Relaxed structures: CaGeTe2

In CaGeTe2, a fraction x of the Te atoms was replaced by Se. Every composition used one cell of 8 atoms with 4 of these sites, and the atoms and the lattice relaxed.

CaGeTe2 (C2/m), relaxed in r2SCAN (our DFT code):
{"group": "C2/m", "cell": {"a": 7.57, "b": 4.371, "c": 7.665, "beta": 109.23}, "sites": [["Ca", "2a", 0, 0, 0], ["Ge", "2d", 0, 0.5, 0.5], ["Te", "4i", 0.2446, 0, 0.7337]]}

CaGeTe2 (C2/m), relaxed in PBEsol (our DFT code):
{"group": "C2/m", "cell": {"a": 7.457, "b": 4.306, "c": 7.58, "beta": 109.15}, "sites": [["Ca", "2a", 0, 0, 0], ["Ge", "2d", 0, 0.5, 0.5], ["Te", "4i", 0.2442, 0, 0.7324]]}

CaGeTe2 (C2/m), relaxed in WC (GPAW):
{"group": "C2/m", "cell": {"a": 7.458, "b": 4.306, "c": 7.581, "beta": 109.15}, "sites": [["Ca", "2a", 0, 0, 0], ["Ge", "2d", 0, 0.5, 0.5], ["Te", "4i", 0.244, 0, 0.7319]]}

CaGeTe2 (C2/m), relaxed in rev-vdW-DF2 (CP2K):
{"group": "C2/m", "cell": {"a": 7.625, "b": 4.404, "c": 7.686, "beta": 109.32}, "sites": [["Ca", "2a", 0, 0, 0], ["Ge", "2d", 0, 0.5, 0.5], ["Te", "4i", 0.246, 0, 0.7378]]}

Ca2Ge2Te3Se (Pm), relaxed in PBEsol (our DFT code):
{"group": "Pm", "cell": {"a": 7.359, "b": 4.248, "c": 7.458, "beta": 109.19}, "sites": [["Ca", "1a", 0.9907, 0, 0.0077], ["Ca", "1b", 0.5181, 0.5, 0.0191], ["Ge", "1a", 0.5017, 0, 0.4949], ["Ge", "1b", 0.9957, 0.5, 0.4946], ["Se", "1a", 0.7527, 0, 0.2583], ["Te", "1a", 0.2434, 0, 0.73], ["Te", "1b", 0.2545, 0.5, 0.2644], ["Te", "1b", 0.7432, 0.5, 0.731]]}

Ca2Ge2Te3Se (Pm), relaxed in rev-vdW-DF2 (CP2K):
{"group": "Pm", "cell": {"a": 7.518, "b": 4.339, "c": 7.565, "beta": 109.3}, "sites": [["Ca", "1a", 0.9901, 0, 0.0079], ["Ca", "1b", 0.5188, 0.5, 0.0197], ["Ge", "1a", 0.5017, 0, 0.4947], ["Ge", "1b", 0.9969, 0.5, 0.4961], ["Se", "1a", 0.7505, 0, 0.2517], ["Te", "1a", 0.2449, 0, 0.7352], ["Te", "1b", 0.2526, 0.5, 0.2592], ["Te", "1b", 0.7445, 0.5, 0.7354]]}

CaGeTeSe (P2/m), unstable to distortion according to a learned potential, relaxed in PBEsol (our DFT code):
{"group": "P2/m", "cell": {"a": 7.26, "b": 4.19, "c": 7.351, "beta": 109.24}, "sites": [["Ca", "1a", 0, 0, 0], ["Ca", "1e", 0.5, 0.5, 0], ["Ge", "1f", 0, 0.5, 0.5], ["Ge", "1g", 0.5, 0, 0.5], ["Se", "2n", 0.2539, 0.5, 0.2625], ["Te", "2m", 0.2446, 0, 0.7335]]}

CaGeTeSe (P2/m), unstable to distortion according to a learned potential, relaxed in WC (GPAW):
{"group": "P2/m", "cell": {"a": 7.262, "b": 4.191, "c": 7.354, "beta": 109.24}, "sites": [["Ca", "1a", 0, 0, 0], ["Ca", "1e", 0.5, 0.5, 0], ["Ge", "1f", 0, 0.5, 0.5], ["Ge", "1g", 0.5, 0, 0.5], ["Se", "2n", 0.2541, 0.5, 0.263], ["Te", "2m", 0.2444, 0, 0.733]]}

CaGeTeSe (P2/m), unstable to distortion according to a learned potential, relaxed in rev-vdW-DF2 (CP2K):
{"group": "P2/m", "cell": {"a": 7.41, "b": 4.276, "c": 7.453, "beta": 109.37}, "sites": [["Ca", "1a", 0, 0, 0], ["Ca", "1e", 0.5, 0.5, 0], ["Ge", "1f", 0, 0.5, 0.5], ["Ge", "1g", 0.5, 0, 0.5], ["Se", "2n", 0.2522, 0.5, 0.2563], ["Te", "2m", 0.2461, 0, 0.7377]]}

Ca2Ge2TeSe3 (Pm), relaxed in PBEsol (our DFT code):
{"group": "Pm", "cell": {"a": 7.139, "b": 4.121, "c": 7.207, "beta": 109.33}, "sites": [["Ca", "1a", 0.0041, 0, 0.9921], ["Ca", "1b", 0.487, 0.5, 0.9837], ["Ge", "1a", 0.4972, 0, 0.5066], ["Ge", "1b", 0.0114, 0.5, 0.505], ["Se", "1a", 0.2468, 0, 0.7416], ["Se", "1b", 0.253, 0.5, 0.2628], ["Se", "1b", 0.7449, 0.5, 0.7395], ["Te", "1a", 0.7557, 0, 0.2687]]}

Ca2Ge2TeSe3 (Pm), relaxed in rev-vdW-DF2 (CP2K):
{"group": "Pm", "cell": {"a": 7.28, "b": 4.199, "c": 7.31, "beta": 109.43}, "sites": [["Ca", "1a", 0.0038, 0, 0.9919], ["Ca", "1b", 0.4863, 0.5, 0.9837], ["Ge", "1a", 0.499, 0, 0.5085], ["Ge", "1b", 0.0137, 0.5, 0.5023], ["Se", "1a", 0.2481, 0, 0.7466], ["Se", "1b", 0.2502, 0.5, 0.2572], ["Se", "1b", 0.7449, 0.5, 0.7446], ["Te", "1a", 0.754, 0, 0.2652]]}

CaGeSe2 (R-3m), relaxed in r2SCAN (our DFT code):
{"group": "R-3m", "cell": {"a": 4.103, "c": 20.222}, "sites": [["Ca", "3a", 0, 0, 0], ["Ge", "3b", 0, 0, 0.5], ["Se", "6c", 0, 0, 0.2466]]}

CaGeSe2 (started in R-3m), relaxed in PBEsol (our DFT code):
{"group": "C2/m", "cell": {"a": 7.017, "b": 4.052, "c": 7.08, "beta": 109.3}, "sites": [["Ca", "2a", 0, 0, 0], ["Ge", "2d", 0, 0.5, 0.5], ["Se", "4i", 0.2463, 0, 0.7386]]}

CaGeSe2 (started in R-3m), relaxed in WC (GPAW):
{"group": "C2/m", "cell": {"a": 7.022, "b": 4.055, "c": 7.084, "beta": 109.3}, "sites": [["Ca", "2a", 0, 0, 0], ["Ge", "2d", 0, 0.5, 0.5], ["Se", "4i", 0.2461, 0, 0.7381]]}

CaGeSe2 (started in R-3m), relaxed in rev-vdW-DF2 (CP2K):
{"group": "C2/m", "cell": {"a": 7.145, "b": 4.126, "c": 7.176, "beta": 109.39}, "sites": [["Ca", "2a", 0, 0, 0], ["Ge", "2d", 0, 0.5, 0.5], ["Se", "4i", 0.2477, 0, 0.7431]]}
